Relaxed structures: Nb4B2SnSe

In Nb4B2SnSe, every Sn atom was replaced by Ti, Ge or Pt. Each began in the structure of Nb4B2SnSe, and the atoms and the lattice relaxed within its symmetry.

Nb4B2SnSe (P-6m2), relaxed in PBEsol (GPAW):
{"group": "P-6m2", "cell": {"a": 3.33, "c": 12.818}, "sites": [["B", "2i", "2/3", "1/3", 0.2639], ["Nb", "2g", 0, 0, 0.3574], ["Nb", "2h", "1/3", "2/3", 0.1741], ["Se", "1d", "1/3", "2/3", 0.5], ["Sn", "1a", 0, 0, 0]]}

Nb4B2TiSe (P-6m2), relaxed in PBEsol (GPAW):
{"group": "P-6m2", "cell": {"a": 3.252, "c": 12.96}, "sites": [["B", "2h", "1/3", "2/3", 0.2604], ["Nb", "2g", 0, 0, 0.1658], ["Nb", "2i", "2/3", "1/3", 0.3573], ["Se", "1b", 0, 0, 0.5], ["Ti", "1e", "2/3", "1/3", 0]]}

Nb4B2GeSe (P-6m2), relaxed in PBEsol (GPAW):
{"group": "P-6m2", "cell": {"a": 3.322, "c": 12.243}, "sites": [["B", "2h", "1/3", "2/3", 0.2518], ["Ge", "1e", "2/3", "1/3", 0], ["Nb", "2g", 0, 0, 0.1556], ["Nb", "2i", "2/3", "1/3", 0.3502], ["Se", "1b", 0, 0, 0.5]]}

Nb4B2PtSe (P-6m2), relaxed in PBEsol (GPAW):
{"group": "P-6m2", "cell": {"a": 3.268, "c": 12.626}, "sites": [["B", "2h", "1/3", "2/3", 0.2551], ["Nb", "2g", 0, 0, 0.1591], ["Nb", "2i", "2/3", "1/3", 0.3541], ["Pt", "1e", "2/3", "1/3", 0], ["Se", "1b", 0, 0, 0.5]]}

Nb4B2GeSe (P-6m2), held on the lattice of Nb4B2SnSe, relaxed in r2SCAN (VASP):
{"group": "P-6m2", "cell": {"a": 3.372, "c": 12.866}, "sites": [["B", "2h", "1/3", "2/3", 0.2532], ["Ge", "1e", "2/3", "1/3", 0], ["Nb", "2g", 0, 0, 0.1592], ["Nb", "2i", "2/3", "1/3", 0.3481], ["Se", "1b", 0, 0, 0.5]]}

Nb4B2GeSe (P-6m2), held on the lattice of Nb4B2SnSe, relaxed in PBEsol (GPAW):
{"group": "P-6m2", "cell": {"a": 3.33, "c": 12.818}, "sites": [["B", "2h", "1/3", "2/3", 0.254], ["Ge", "1e", "2/3", "1/3", 0], ["Nb", "2g", 0, 0, 0.1599], ["Nb", "2i", "2/3", "1/3", 0.35], ["Se", "1b", 0, 0, 0.5]]}
